Relaxed structures: V2Al

In V2Al, every Al atom was replaced by Ga, In or Sn. Each began in the structure of V2Al, and the atoms and the lattice relaxed within its symmetry.

V2Al (Cmcm), relaxed in LDA (our DFT code):
{"group": "Cmcm", "cell": {"a": 4.201, "b": 9.192, "c": 4.102}, "sites": [["Al", "4c", 0, 0.4119, 0.75], ["V", "4c", 0, 0.0924, 0.75], ["V", "4c", 0, 0.2453, 0.25]]}

V2Al (Cmcm), relaxed in r2SCAN+D3(BJ)-ATM (our DFT code):
{"group": "Cmcm", "cell": {"a": 4.236, "b": 9.348, "c": 4.147}, "sites": [["Al", "4c", 0, 0.4123, 0.75], ["V", "4c", 0, 0.0911, 0.75], ["V", "4c", 0, 0.2461, 0.25]]}

V2Al (Cmcm), relaxed in TM (VASP):
{"group": "Cmcm", "cell": {"a": 4.25, "b": 9.347, "c": 4.167}, "sites": [["Al", "4c", 0, 0.4124, 0.75], ["V", "4c", 0, 0.0909, 0.75], ["V", "4c", 0, 0.2463, 0.25]]}

V2Ga (Cmcm), relaxed in PBEsol (VASP):
{"group": "Cmcm", "cell": {"a": 4.072, "b": 12.01, "c": 3.274}, "sites": [["Ga", "4c", 0, 0.4086, 0.75], ["V", "4c", 0, 0.0788, 0.75], ["V", "4c", 0, 0.2377, 0.25]]}

V2Ga (Cmcm), relaxed in LDA (our DFT code):
{"group": "Cmcm", "cell": {"a": 4.034, "b": 11.872, "c": 3.236}, "sites": [["Ga", "4c", 0, 0.4087, 0.75], ["V", "4c", 0, 0.0784, 0.75], ["V", "4c", 0, 0.2374, 0.25]]}

V2Ga (Cmcm), relaxed in r2SCAN+D3(BJ)-ATM (our DFT code):
{"group": "Cmcm", "cell": {"a": 4.07, "b": 11.987, "c": 3.305}, "sites": [["Ga", "4c", 0, 0.4088, 0.75], ["V", "4c", 0, 0.0786, 0.75], ["V", "4c", 0, 0.2379, 0.25]]}

V2In (Cmcm), relaxed in PBEsol (VASP):
{"group": "Cmcm", "cell": {"a": 4.404, "b": 12.632, "c": 3.324}, "sites": [["In", "4c", 0, 0.4051, 0.75], ["V", "4c", 0, 0.0813, 0.75], ["V", "4c", 0, 0.2327, 0.25]]}

V2In (Cmcm), relaxed in LDA (our DFT code):
{"group": "Cmcm", "cell": {"a": 4.36, "b": 12.457, "c": 3.296}, "sites": [["In", "4c", 0, 0.4051, 0.75], ["V", "4c", 0, 0.081, 0.75], ["V", "4c", 0, 0.2325, 0.25]]}

V2In (Cmcm), relaxed in r2SCAN+D3(BJ)-ATM (our DFT code):
{"group": "Cmcm", "cell": {"a": 4.419, "b": 12.652, "c": 3.343}, "sites": [["In", "4c", 0, 0.4053, 0.75], ["V", "4c", 0, 0.0815, 0.75], ["V", "4c", 0, 0.2328, 0.25]]}

V2Sn (Cmcm), relaxed in r2SCAN (VASP):
{"group": "Cmcm", "cell": {"a": 3.331, "b": 12.817, "c": 4.424}, "sites": [["Sn", "4c", 0, 0.4026, 0.25], ["V", "4c", 0, 0.0805, 0.25], ["V", "4c", 0, 0.267, 0.75]]}

V2Sn (Cmcm), relaxed in PBEsol (VASP):
{"group": "Cmcm", "cell": {"a": 3.287, "b": 12.761, "c": 4.409}, "sites": [["Sn", "4c", 0, 0.4036, 0.25], ["V", "4c", 0, 0.0832, 0.25], ["V", "4c", 0, 0.2674, 0.75]]}

V2Sn (Cmcm), relaxed in LDA (our DFT code):
{"group": "Cmcm", "cell": {"a": 3.251, "b": 12.642, "c": 4.372}, "sites": [["Sn", "4c", 0, 0.4037, 0.25], ["V", "4c", 0, 0.0839, 0.25], ["V", "4c", 0, 0.2676, 0.75]]}

V2Sn (Cmcm), relaxed in r2SCAN+D3(BJ)-ATM (our DFT code):
{"group": "Cmcm", "cell": {"a": 3.315, "b": 12.764, "c": 4.404}, "sites": [["Sn", "4c", 0, 0.4028, 0.25], ["V", "4c", 0, 0.0805, 0.25], ["V", "4c", 0, 0.2669, 0.75]]}

V2Sn (Cmcm), held on the lattice of V2Al, relaxed in r2SCAN (VASP):
{"group": "Cmcm", "cell": {"a": 4.25, "b": 9.391, "c": 4.163}, "sites": [["Sn", "4c", 0, 0.4055, 0.75], ["V", "4c", 0, 0.0952, 0.75], ["V", "4c", 0, 0.2447, 0.25]]}

V2Sn (Cmcm), held on the lattice of V2Al, relaxed in PBEsol (VASP):
{"group": "Cmcm", "cell": {"a": 4.237, "b": 9.301, "c": 4.146}, "sites": [["Sn", "4c", 0, 0.4055, 0.75], ["V", "4c", 0, 0.0951, 0.75], ["V", "4c", 0, 0.2446, 0.25]]}

V2Sn (Cmcm), held on the lattice of V2Al, relaxed in LDA (our DFT code):
{"group": "Cmcm", "cell": {"a": 4.201, "b": 9.192, "c": 4.102}, "sites": [["Sn", "4c", 0, 0.4055, 0.75], ["V", "4c", 0, 0.0953, 0.75], ["V", "4c", 0, 0.2445, 0.25]]}

V2Sn (Cmcm), held on the lattice of V2Al, relaxed in r2SCAN+D3(BJ)-ATM (our DFT code):
{"group": "Cmcm", "cell": {"a": 4.236, "b": 9.347, "c": 4.147}, "sites": [["Sn", "4c", 0, 0.4055, 0.75], ["V", "4c", 0, 0.0952, 0.75], ["V", "4c", 0, 0.2448, 0.25]]}
